Tetragonal TiMoN2 from first principles

TiMoN2 was derived from TiNbN2 (I41/amd; itself made from TiN by substitution) by replacing Nb by Mo.

Our DFT code relaxed the cell in r2SCAN, with our DFT code's soft PAW datasets, plane waves to 500 eV, Gaussian smearing of 0.1 eV. That geometry also served for the hybrid HSE06 (our DFT code). A copy was also relaxed with PBEsol (our DFT code) and the machine-learned potential SevenNet-l3i5.

Computing times, on virtual CPUs of a shared AMD EPYC server
Method | k-points | One run
r2SCAN (our DFT code) | 12×12×12 | 85 s on 1 CPU
r2SCAN (VASP) | 12×12×12 | not given
PBEsol (our DFT code) | 12×12×12 | 57 s on 1 CPU
r2SCAN+rVV10 (VASP) | 12×12×12 | not given
MS1 (VASP) | 12×12×12 | not given
HSE06 (our DFT code) | 10×10×10 | 1.7 min on 8 CPUs
HSEsol (our DFT code) | 10×10×10 | 1.8 min on 8 CPUs
SevenNet-l3i5 | n/a | 1 s on 1 CPU
PBEsol+DMFT (w2dynamics) | 12×12×12 | not given
One run is the wall time to compute the 8-atom cell from scratch, at fixed geometry with those k-points, plus any analysis of its bands, orbitals and charges, which differs between methods. DMFT's k-points and times are for primitive cells, which can have fewer atoms, and one run covers its bands and all the iterations of its loop.

A machine-learned potential finds that this structure, once disturbed, distorts and gains at least 80 meV per atom. HSE06 tends to make a metal's bands too wide and its moments too large, so a GGA is often nearer to measurement. The density of states is a broadened average over interpolated bands, and can be 20% or more from the value at the Fermi level itself.

The crystal is tetragonal (I41/amd). Its primitive cell in extended XYZ format, in Å:
8
Lattice="-2.1434 2.1434 4.2553 2.1434 -2.1434 4.2553 2.1434 2.1434 -4.2553" pbc="T T T"
N 0 0 6.342
N 0 0 2.168
N 2.143 0 0.041
N 2.143 0 4.215
Ti 0 0 4.255
Ti 2.143 0 2.128
Mo 0 0 0
Mo 0 2.143 2.128

At 0 K, PBEsol finds it unstable, with imaginary vibration at the zone centre (down to 210i cm⁻¹).

Property | Method and value
Formation energy (eV/atom) | r2SCAN gives −1.059, PBEsol gives −1.105, SevenNet-l3i5 gives −0.944
Volume per atom (Å³) | r2SCAN gives 9.77, PBEsol gives 9.57, SevenNet-l3i5 gives 10.01
Density of states at E_F (states/eV per atom) | r2SCAN gives 0.59, HSE06 gives 0.47, PBEsol gives 0.59
Highest phonon at Γ (cm⁻¹) | PBEsol gives 584, SevenNet-l3i5 gives 343

It has no band gap in r2SCAN, and the states at the Fermi level are mainly Mo d and Ti d. It has none in HSE06 or HSEsol either. Dynamical mean-field theory (PBEsol+DMFT in w2dynamics; U = 3.7 eV and J = 0.53 eV on Mo d; U = 4.6 eV and J = 0.57 eV on Ti d; a static U of 6 eV on N p) describes the paramagnet at 600 K. Such results depend on U and J, and some true Mott insulators stay metals. The paramagnet is a Fermi liquid. It has a mass enhancement of 1.2 and no large unscreened d moment.